Relaxed structures: CdGeAs2

The amount of Mg in CdGeAs2 was varied, by putting it in place of one Ge atom in cells of 40 and 16 atoms. In each cell the atoms and the lattice relaxed.

Mg substituting for Ge in CdGeAs2 (I-42d), 10% Mg, spin-polarized, relaxed in r2SCAN (our DFT code):
{"group": "I-4", "cell": {"a": 13.351, "c": 11.424}, "sites": [["As", "8g", 0.0395, 0.3511, 0.1148], ["As", "8g", 0.0447, 0.8437, 0.867], ["As", "8g", 0.0563, 0.8586, 0.3794], ["As", "8g", 0.0636, 0.3445, 0.6257], ["As", "8g", 0.2332, 0.7527, 0.1267], ["Cd", "2a", 0, 0, 0], ["Cd", "2d", 0, 0.5, 0.75], ["Cd", "8g", 0.0961, 0.2039, 0.2495], ["Cd", "8g", 0.1033, 0.6989, 0.5073], ["Ge", "2b", 0, 0, 0.5], ["Ge", "8g", 0.0956, 0.7054, 0.9941], ["Ge", "8g", 0.102, 0.1988, 0.7484], ["Mg", "2c", 0, 0.5, 0.25]]}

Mg substituting for Ge in CdGeAs2 (I-42d), 10% Mg, spin-polarized, relaxed in PBEsol (our DFT code):
{"group": "I-4", "cell": {"a": 13.245, "c": 11.455}, "sites": [["As", "8g", 0.0413, 0.3512, 0.1144], ["As", "8g", 0.0456, 0.8452, 0.867], ["As", "8g", 0.0557, 0.8571, 0.3796], ["As", "8g", 0.0621, 0.345, 0.6258], ["As", "8g", 0.234, 0.7515, 0.127], ["Cd", "2a", 0, 0, 0], ["Cd", "2d", 0, 0.5, 0.75], ["Cd", "8g", 0.0957, 0.2042, 0.2496], ["Cd", "8g", 0.1036, 0.6995, 0.5083], ["Ge", "2b", 0, 0, 0.5], ["Ge", "8g", 0.0954, 0.7053, 0.9939], ["Ge", "8g", 0.1021, 0.1986, 0.7485], ["Mg", "2c", 0, 0.5, 0.25]]}

Mg substituting for Ge in CdGeAs2 (I-42d), 25% Mg, relaxed in r2SCAN (our DFT code):
16
Lattice="-2.9724 -2.9952 5.7964 2.9724 2.9952 5.7964 -5.9392 5.985 0" pbc="T T T"
Cd -5.937 5.983 0.007
As -1.633 1.58 1.331
As -4.329 4.485 1.509
Ge -2.968 5.986 2.917
Cd -5.941 2.991 2.978
As -1.448 -1.391 4.405
As -4.494 1.388 4.405
As -1.46 4.66 4.354
As -4.477 7.312 4.354
Ge -5.94 0.082 5.792
Cd -2.972 2.994 5.803
Ge -5.941 5.9 5.792
As -1.337 1.412 7.128
As -4.58 4.492 7.305
Cd -2.971 -0.001 8.619
Mg 0.001 2.994 8.656

Mg substituting for Ge in CdGeAs2 (I-42d), 25% Mg, relaxed in PBEsol (our DFT code):
16
Lattice="-2.9528 -2.9772 5.8044 2.9528 2.9772 5.8044 -5.8845 5.9337 0" pbc="T T T"
As -1.595 1.565 1.334
As -4.306 4.442 1.513
Ge -2.937 5.939 2.919
Cd -5.89 2.962 2.98
As -1.454 -1.403 4.415
As -4.442 1.393 4.415
As -1.438 4.606 4.361
As -4.436 7.271 4.361
Ge -5.891 0.075 5.796
Cd -2.944 2.982 5.813
Ge -5.889 5.848 5.796
Cd -2.93 8.895 5.813
As -1.348 1.402 7.139
As -4.521 4.458 7.318
Cd -2.948 -0.005 8.635
Mg 0.005 2.972 8.654

Mg substituting for Ge in CdGeAs2 (I-42d), 25% Mg, relaxed in LDA (GPAW):
16
Lattice="-2.9129 -2.9394 5.7818 2.9129 2.9394 5.7818 -5.7911 5.8446 0" pbc="T T T"
As -1.553 1.535 1.338
As -4.247 4.374 1.505
Ge -2.887 5.853 2.907
Cd -5.8 2.914 2.956
As -1.409 4.529 4.348
As -4.364 7.178 4.348
As -1.443 -1.399 4.394
As -4.365 1.382 4.394
Ge -5.795 0.066 5.773
Cd -2.898 2.943 5.79
Ge -5.804 5.762 5.773
Cd -2.876 8.764 5.79
As -1.343 1.387 7.12
As -4.44 4.393 7.287
Cd -2.904 -0.009 8.61
Mg 0.009 2.931 8.615

Mg substituting for Ge in CdGeAs2 (I-42d), 25% Mg, relaxed in r2SCAN-L (VASP):
16
Lattice="-2.9905 -3.0155 5.8094 2.9905 3.0155 5.8094 -5.9679 6.0183 0" pbc="T T T"
As -1.639 1.582 1.341
As -4.344 4.508 1.516
Ge -2.981 6.021 2.935
Cd -5.971 3.006 2.997
As -1.465 -1.372 4.399
As -4.51 1.365 4.399
As -1.469 4.683 4.373
As -4.493 7.36 4.373
Ge -5.972 0.069 5.806
Cd -8.937 3.009 5.811
Cd -3.005 3.003 5.811
Ge -5.971 5.943 5.806
As -1.345 1.427 7.15
As -4.608 4.519 7.326
Cd -2.987 -0.003 8.643
Mg 0.003 3.012 8.646

Mg substituting for Ge in CdGeAs2 (I-42d), 25% Mg, relaxed in HSE06 (our DFT code):
16
Lattice="-2.9681 -3.0036 5.8228 2.9681 3.0036 5.8228 -5.9215 5.993 0" pbc="T T T"
As -1.613 1.588 1.328
As -4.306 4.489 1.52
Ge -2.957 5.997 2.933
Cd -5.925 2.993 2.987
As -1.458 -1.395 4.43
As -4.471 1.388 4.43
As -1.449 4.68 4.376
As -4.466 7.313 4.376
Ge -5.923 0.08 5.82
Cd -2.965 3.018 5.829
Ge -5.928 5.906 5.82
Cd -2.949 8.975 5.829
As -1.348 1.409 7.15
As -4.576 4.5 7.343
Cd -2.964 -0.004 8.673
Mg 0.004 3 8.674
